Relaxed structures: MgSn2

Films of MgSn2 with (110) faces were cut to different thicknesses. Each has the bulk's composition, and bare surfaces. Indices refer to the conventional cell of the ordered crystal (C2/m). The in-plane lattice was held at the bulk's, and all atoms relaxed.

MgSn2 (C2/m), relaxed in PBEsol (VASP):
{"group": "C2/m", "cell": {"a": 10.5, "b": 3.275, "c": 9.482, "beta": 115.38}, "sites": [["Mg", "4i", 0.1744, 0, 0.0931], ["Sn", "4i", 0.0113, 0.5, 0.7898], ["Sn", "4i", 0.1672, 0, 0.5848]]}

The (110) surface of MgSn2 (C2/m), 6.1 Å film, relaxed in PBEsol (VASP):
12
Lattice="5.5058 -0.0226 0 -1.5868 8.6525 0 0 0 18.1151" pbc="T T F"
Sn 1.371 7.069 6.765
Sn 2.412 4.213 6.994
Mg -1.388 7.805 7.37
Mg 2.676 1.253 7.672
Sn -0.39 4.995 8.174
Sn -0.059 1.964 8.435
Sn 2.102 7.543 9.68
Sn 2.433 4.511 9.941
Mg -0.633 8.253 10.443
Mg 3.431 1.701 10.745
Sn -0.369 5.293 11.122
Sn 0.672 2.437 11.35

The (110) surface of MgSn2 (C2/m), 9.2 Å film, relaxed in PBEsol (VASP):
18
Lattice="5.5058 -0.0226 0 -1.5868 8.6525 0 0 0 21.179" pbc="T T F"
Mg -0.235 8.052 6.655
Sn 2.843 4.02 6.967
Sn 2.486 7.146 7.323
Sn 0.284 2.16 7.394
Sn -0.056 5.29 8.195
Mg 3.091 1.315 8.528
Mg -1.224 8.487 9.542
Sn 2.254 4.054 9.96
Sn 1.524 7.412 10.417
Sn -0.419 2.532 10.763
Sn 4.357 5.868 11.219
Mg 2.33 1.457 11.637
Mg 3.52 8.607 12.651
Sn 1.161 4.654 12.984
Sn 0.822 7.784 13.785
Sn 4.125 2.775 13.856
Sn 3.768 5.902 14.212
Mg 1.341 1.893 14.524

The (110) surface of MgSn2 (C2/m), 12.3 Å film, relaxed in PBEsol (VASP):
24
Lattice="5.5058 -0.0226 0 -1.5868 8.6525 0 0 0 24.2429" pbc="T T F"
Mg -0.569 8.178 6.608
Sn 2.056 4.33 6.957
Sn 2.126 7.473 7.341
Sn -0.186 2.13 7.48
Sn -0.69 5.433 8.02
Mg 2.612 1.62 8.529
Mg -1.297 8.358 9.53
Sn 1.872 4.411 9.964
Sn 1.441 7.641 10.378
Sn 4.911 2.439 10.54
Sn -1.013 5.605 11.053
Mg 2.156 1.761 11.684
Mg 3.517 8.598 12.559
Sn 1.181 4.777 13.19
Sn 0.762 7.921 13.703
Sn 4.232 2.719 13.865
Sn 3.802 5.948 14.279
Mg 1.465 2.025 14.713
Mg 4.649 0.087 15.714
Sn 0.857 4.949 16.222
Sn 0.353 8.252 16.763
Sn 3.548 2.887 16.902
Sn 3.618 6.029 17.286
Mg 0.736 2.205 17.635
